Relaxed structures: CaSi2O5

In CaSi2O5, one Si atom in 8 (site 2 of 5) was replaced by B or Bi. All runs used one cell of 32 atoms, in which the atoms and the lattice relaxed.

CaSi2O5 (P-1), relaxed in HSE06:
{"group": "P-1", "cell": {"a": 6.559, "b": 7.24, "c": 7.557, "alpha": 69.46, "beta": 81.28, "gamma": 84.86}, "sites": [["Ca", "2i", 0.1095, 0.529, 0.2139], ["Ca", "2i", 0.3152, 0.9574, 0.3215], ["O", "2i", 0.0232, 0.8481, 0.2412], ["O", "2i", 0.0745, 0.1993, 0.389], ["O", "2i", 0.1208, 0.8055, 0.9338], ["O", "2i", 0.2196, 0.4965, 0.9023], ["O", "2i", 0.2514, 0.1016, 0.9855], ["O", "2i", 0.2516, 0.3996, 0.5407], ["O", "2i", 0.3278, 0.9981, 0.6349], ["O", "2i", 0.385, 0.6892, 0.5825], ["O", "2i", 0.4504, 0.6572, 0.2564], ["O", "2i", 0.4785, 0.2733, 0.1217], ["Si", "1a", 0, 0, 0], ["Si", "1h", 0.5, 0.5, 0.5], ["Si", "2i", 0.1615, 0.1836, 0.5801], ["Si", "2i", 0.3027, 0.7471, 0.7797], ["Si", "2i", 0.374, 0.3015, 0.9296]]}

CaSi2O5 (P-1), relaxed in PBEsol:
{"group": "P-1", "cell": {"a": 6.48, "b": 7.248, "c": 7.534, "alpha": 69.42, "beta": 82.54, "gamma": 84.83}, "sites": [["Ca", "2i", 0.1192, 0.5299, 0.2114], ["Ca", "2i", 0.3222, 0.9616, 0.3182], ["O", "2i", 0.029, 0.8459, 0.2436], ["O", "2i", 0.0612, 0.2005, 0.3814], ["O", "2i", 0.1208, 0.805, 0.9353], ["O", "2i", 0.2118, 0.4966, 0.8969], ["O", "2i", 0.2473, 0.4009, 0.5337], ["O", "2i", 0.2548, 0.0989, 0.9865], ["O", "2i", 0.3236, 0.9987, 0.6311], ["O", "2i", 0.3833, 0.6903, 0.5773], ["O", "2i", 0.4497, 0.658, 0.2543], ["O", "2i", 0.4775, 0.279, 0.1257], ["Si", "1a", 0, 0, 0], ["Si", "1h", 0.5, 0.5, 0.5], ["Si", "2i", 0.1522, 0.1852, 0.5754], ["Si", "2i", 0.2936, 0.7467, 0.7744], ["Si", "2i", 0.3735, 0.3024, 0.9299]]}

CaSi2O5 (P-1), relaxed in r2SCAN:
{"group": "P-1", "cell": {"a": 6.52, "b": 7.243, "c": 7.55, "alpha": 69.51, "beta": 81.63, "gamma": 84.79}, "sites": [["Ca", "2i", 0.113, 0.5291, 0.2135], ["Ca", "2i", 0.318, 0.9587, 0.3202], ["O", "2i", 0.025, 0.8478, 0.2418], ["O", "2i", 0.0695, 0.199, 0.3869], ["O", "2i", 0.1205, 0.8054, 0.9339], ["O", "2i", 0.2167, 0.496, 0.9002], ["O", "2i", 0.2496, 0.3998, 0.5386], ["O", "2i", 0.2536, 0.1003, 0.9854], ["O", "2i", 0.3263, 0.9985, 0.6338], ["O", "2i", 0.3845, 0.6893, 0.5809], ["O", "2i", 0.4499, 0.6573, 0.2553], ["O", "2i", 0.4778, 0.2762, 0.1231], ["Si", "1a", 0, 0, 0], ["Si", "1h", 0.5, 0.5, 0.5], ["Si", "2i", 0.158, 0.1841, 0.5784], ["Si", "2i", 0.3, 0.7468, 0.778], ["Si", "2i", 0.3739, 0.3015, 0.93]]}

CaSi2O5 (P-1), relaxed in r2SCAN+D3(BJ)-ATM:
{"group": "P-1", "cell": {"a": 6.481, "b": 7.229, "c": 7.53, "alpha": 69.51, "beta": 81.91, "gamma": 84.75}, "sites": [["Ca", "2i", 0.1155, 0.5292, 0.213], ["Ca", "2i", 0.3199, 0.9598, 0.3192], ["O", "2i", 0.0266, 0.8473, 0.2422], ["O", "2i", 0.0661, 0.1992, 0.3854], ["O", "2i", 0.1201, 0.8054, 0.934], ["O", "2i", 0.2148, 0.496, 0.8986], ["O", "2i", 0.2483, 0.4001, 0.5373], ["O", "2i", 0.2549, 0.0995, 0.9851], ["O", "2i", 0.3252, 0.9985, 0.6331], ["O", "2i", 0.3843, 0.6894, 0.5798], ["O", "2i", 0.4495, 0.6574, 0.2549], ["O", "2i", 0.4775, 0.278, 0.1239], ["Si", "1a", 0, 0, 0], ["Si", "1h", 0.5, 0.5, 0.5], ["Si", "2i", 0.1557, 0.1845, 0.5775], ["Si", "2i", 0.2978, 0.7466, 0.7767], ["Si", "2i", 0.3739, 0.3018, 0.93]]}

B substituting for Si (site 2 of 5) in CaSi2O5 (P-1), 1 in 8, spin-polarized, relaxed in HSE06:
32
Lattice="6.5103 -0.0816 0.3267 0.554 7.0858 0.339 1.4402 2.7975 7.8228" pbc="T T T"
O 1.615 0.601 0.114
O 5.886 1.456 0.727
Si 4.419 5.117 0.859
O 5.35 3.777 1.142
O 3.317 2.178 1.172
Si 4.865 2.176 1.76
Ca 1.28 4.196 1.792
O 3.268 5.388 1.897
O 7.114 6.372 2.344
Ca 2.734 7.39 3.043
O 5.096 7.841 3.104
O 5.221 2.768 3.262
O 1.585 2.641 3.533
Si 6.151 6.709 3.634
O 5.358 5.366 4.075
O 3.13 4.51 4.611
Si 2.407 3.092 4.826
O 7.118 7.183 4.84
B 4.251 5.303 5.024
O 3.696 6.669 5.209
O 3.453 1.966 5.356
Ca 5.854 2.233 5.438
O 1.282 3.367 6.024
O 4.879 4.682 6.289
Si 3.691 7.597 6.589
Ca 7.329 5.673 6.679
O 5.232 7.496 7.196
O 3.01 6.038 7.452
O 2.544 8.303 7.544
Si 3.917 4.705 7.619
O 6.808 9.158 8.248
Si 8.466 9.766 8.414

B substituting for Si (site 2 of 5) in CaSi2O5 (P-1), 1 in 8, spin-polarized, relaxed in r2SCAN:
32
Lattice="6.4826 -0.0735 0.3176 0.561 7.0782 0.3177 1.4278 2.7747 7.7944" pbc="T T T"
O 1.63 0.586 0.113
O 5.882 1.476 0.735
Si 4.405 5.127 0.846
O 5.355 3.8 1.143
O 3.309 2.205 1.161
Si 4.853 2.195 1.764
Ca 1.261 4.172 1.773
O 3.247 5.382 1.882
O 7.096 6.371 2.308
Ca 2.718 7.387 3.004
O 5.074 7.831 3.07
O 5.187 2.78 3.265
O 1.564 2.606 3.509
Si 6.133 6.698 3.6
O 5.347 5.342 4.025
O 3.111 4.489 4.562
Si 2.391 3.071 4.796
O 7.095 7.17 4.809
B 4.234 5.279 4.969
O 3.689 6.649 5.155
O 3.439 1.95 5.337
Ca 5.825 2.228 5.412
O 1.275 3.358 6.001
O 4.871 4.649 6.245
Si 3.675 7.567 6.541
Ca 7.283 5.668 6.641
O 5.217 7.456 7.154
O 2.989 6.001 7.395
O 2.518 8.269 7.489
Si 3.908 4.676 7.578
O 6.763 9.163 8.204
Si 8.435 9.749 8.359

B substituting for Si (site 2 of 5) in CaSi2O5 (P-1), 1 in 8, spin-polarized, relaxed in r2SCAN+D3(BJ)-ATM:
32
Lattice="6.4553 -0.068 0.3102 0.5646 7.0594 0.308 1.4165 2.7596 7.7656" pbc="T T T"
O 1.634 0.577 0.109
O 5.869 1.484 0.735
Si 4.391 5.121 0.839
O 5.348 3.803 1.143
O 3.296 2.218 1.151
Si 4.835 2.2 1.76
Ca 1.257 4.155 1.762
O 3.232 5.369 1.872
O 7.075 6.358 2.286
Ca 2.707 7.37 2.982
O 5.053 7.814 3.046
O 5.152 2.782 3.264
O 1.546 2.587 3.489
Si 6.111 6.68 3.575
O 5.333 5.318 3.99
O 3.093 4.472 4.53
Si 2.376 3.057 4.773
O 7.07 7.15 4.785
B 4.219 5.257 4.933
O 3.681 6.627 5.117
O 3.423 1.939 5.317
Ca 5.797 2.219 5.398
O 1.264 3.349 5.979
O 4.856 4.624 6.209
Si 3.658 7.537 6.504
Ca 7.241 5.654 6.606
O 5.199 7.421 7.12
O 2.971 5.976 7.349
O 2.498 8.237 7.447
Si 3.892 4.655 7.54
O 6.726 9.149 8.165
Si 8.401 9.724 8.315

Bi substituting for Si (site 2 of 5) in CaSi2O5 (P-1), 1 in 8, spin-polarized, relaxed in HSE06:
{"group": "P-1", "cell": {"a": 7.125, "b": 7.623, "c": 7.705, "alpha": 73.28, "beta": 83.42, "gamma": 77.53}, "sites": [["Bi", "1h", 0.5, 0.5, 0.5], ["Ca", "2i", 0.0262, 0.7741, 0.5678], ["Ca", "2i", 0.2532, 0.332, 0.9319], ["O", "2i", 0.0055, 0.2191, 0.8407], ["O", "2i", 0.0646, 0.4273, 0.1761], ["O", "2i", 0.1268, 0.8949, 0.832], ["O", "2i", 0.2085, 0.5433, 0.4126], ["O", "2i", 0.2188, 0.9831, 0.4277], ["O", "2i", 0.2301, 0.0132, 0.0758], ["O", "2i", 0.3365, 0.6228, 0.7165], ["O", "2i", 0.3413, 0.6164, 0.0545], ["O", "2i", 0.4741, 0.1501, 0.1857], ["O", "2i", 0.4816, 0.2251, 0.7121], ["Si", "1a", 0, 0, 0], ["Si", "2i", 0.1556, 0.5909, 0.2013], ["Si", "2i", 0.3336, 0.7597, 0.8462], ["Si", "2i", 0.3573, 0.9701, 0.2533]]}

Bi substituting for Si (site 2 of 5) in CaSi2O5 (P-1), 1 in 8, spin-polarized, relaxed in PBEsol:
{"group": "P-1", "cell": {"a": 7.117, "b": 7.602, "c": 7.697, "alpha": 73.4, "beta": 83.55, "gamma": 77.75}, "sites": [["Bi", "1h", 0.5, 0.5, 0.5], ["Ca", "2i", 0.025, 0.7729, 0.5666], ["Ca", "2i", 0.2543, 0.3322, 0.9319], ["O", "2i", 0.0075, 0.22, 0.8396], ["O", "2i", 0.0631, 0.4238, 0.174], ["O", "2i", 0.1247, 0.8948, 0.8301], ["O", "2i", 0.204, 0.5394, 0.4156], ["O", "2i", 0.217, 0.9817, 0.429], ["O", "2i", 0.2313, 0.0131, 0.0732], ["O", "2i", 0.3315, 0.6204, 0.7176], ["O", "2i", 0.3429, 0.6144, 0.0566], ["O", "2i", 0.4714, 0.1539, 0.1862], ["O", "2i", 0.4787, 0.2234, 0.7141], ["Si", "1a", 0, 0, 0], ["Si", "2i", 0.1543, 0.5885, 0.202], ["Si", "2i", 0.3326, 0.7586, 0.8469], ["Si", "2i", 0.3569, 0.9702, 0.2534]]}

Bi substituting for Si (site 2 of 5) in CaSi2O5 (P-1), 1 in 8, spin-polarized, relaxed in r2SCAN:
{"group": "P-1", "cell": {"a": 7.089, "b": 7.61, "c": 7.675, "alpha": 72.61, "beta": 83.72, "gamma": 77.94}, "sites": [["Bi", "1h", 0.5, 0.5, 0.5], ["Ca", "2i", 0.0114, 0.7728, 0.5456], ["Ca", "2i", 0.2545, 0.3352, 0.9313], ["O", "2i", 0.0032, 0.2229, 0.8352], ["O", "2i", 0.0594, 0.4212, 0.1762], ["O", "2i", 0.1253, 0.8986, 0.8308], ["O", "2i", 0.2063, 0.5259, 0.4158], ["O", "2i", 0.2187, 0.9783, 0.4295], ["O", "2i", 0.2304, 0.0159, 0.0735], ["O", "2i", 0.3302, 0.6234, 0.7133], ["O", "2i", 0.3393, 0.6124, 0.0532], ["O", "2i", 0.4739, 0.1532, 0.1887], ["O", "2i", 0.481, 0.2231, 0.7156], ["Si", "1a", 0, 0, 0], ["Si", "2i", 0.1543, 0.5835, 0.2013], ["Si", "2i", 0.3297, 0.7596, 0.8421], ["Si", "2i", 0.3573, 0.9715, 0.2531]]}

Bi substituting for Si (site 2 of 5) in CaSi2O5 (P-1), 1 in 8, spin-polarized, relaxed in r2SCAN+D3(BJ)-ATM:
{"group": "P-1", "cell": {"a": 7.055, "b": 7.598, "c": 7.636, "alpha": 71.9, "beta": 83.69, "gamma": 78.02}, "sites": [["Bi", "1h", 0.5, 0.5, 0.5], ["Ca", "2i", 0.0023, 0.2242, 0.4724], ["Ca", "2i", 0.2545, 0.3372, 0.9315], ["O", "2i", 0.0023, 0.2259, 0.8316], ["O", "2i", 0.0573, 0.4164, 0.1789], ["O", "2i", 0.1254, 0.9023, 0.8292], ["O", "2i", 0.2059, 0.5166, 0.4192], ["O", "2i", 0.2185, 0.9736, 0.4316], ["O", "2i", 0.2303, 0.0166, 0.0728], ["O", "2i", 0.3302, 0.623, 0.7119], ["O", "2i", 0.3383, 0.6106, 0.0529], ["O", "2i", 0.4732, 0.1541, 0.191], ["O", "2i", 0.4793, 0.2228, 0.7165], ["Si", "1a", 0, 0, 0], ["Si", "2i", 0.154, 0.5785, 0.2026], ["Si", "2i", 0.3282, 0.76, 0.839], ["Si", "2i", 0.3575, 0.9712, 0.2536]]}
